Tetragonal Nb2Co2Ga from first principles

This crystal was derived from Nb2Co2In (P4/mbm) by replacing In by Ga.

We optimised the atoms and lattice with plane-wave r2SCAN in VASP, keeping the symmetry. We then ran N12 (VASP) on the result. For comparison we relaxed it with PBEsol (VASP) and the machine-learned potential MACE-MPA-0.

Computing times, on virtual CPUs of a shared Intel Xeon server
Method | k-points | One run
r2SCAN (VASP) | 5×5×11 | not given
r2SCAN (GPAW) | 5×5×11 | 12 min on 8 CPUs
PBEsol (VASP) | 5×5×11 | not given
N12 (VASP) | 5×5×11 | not given
MACE-MPA-0 | n/a | under 1 s on 1 CPU
One run is the wall time to compute the 10-atom cell from scratch, at fixed geometry with those k-points, plus any analysis of its bands, orbitals and charges, which differs between methods.

A machine-learned potential finds that this structure, once disturbed, distorts and gains at least 21 meV per atom. The properties listed below are for a state with no moment on Co. N12 is a nonseparable gradient functional of the Minnesota family, fitted to molecules and solids. The density of states is a broadened average over interpolated bands, and can be 20% or more from the value at the Fermi level itself.

data_Nb2Co2Ga
_symmetry_space_group_name_H-M 'P4/mbm'
_symmetry_Int_Tables_number 127
_cell_length_a 6.777
_cell_length_b 6.777
_cell_length_c 3.083
_cell_angle_alpha 90
_cell_angle_beta 90
_cell_angle_gamma 90
loop_
_atom_site_label
_atom_site_fract_x
_atom_site_fract_y
_atom_site_fract_z
Co1 0.1278 0.3722 0.5
Nb1 0.3249 0.1751 0
Ga1 0 0 0.5

At 0 K, MACE-MPA-0 finds it unstable, with imaginary vibration in a supercell of 20 atoms (down to 134i cm⁻¹).

Method | Formation energy (eV/atom) | Volume per atom (Å³) | Bulk modulus (GPa) | Density of states within 0.4 eV of E_F (states/eV per atom)
r2SCAN | −0.177 | 14.16 | n/a | 0.59
PBEsol | −0.275 | 13.93 | n/a | 0.63
MACE-MPA-0 | −0.233 | 14.49 | 198 | n/a
N12 | n/a | n/a | n/a | 0.65

It has no band gap in r2SCAN, and the states at the Fermi level are mainly Co d and Nb d.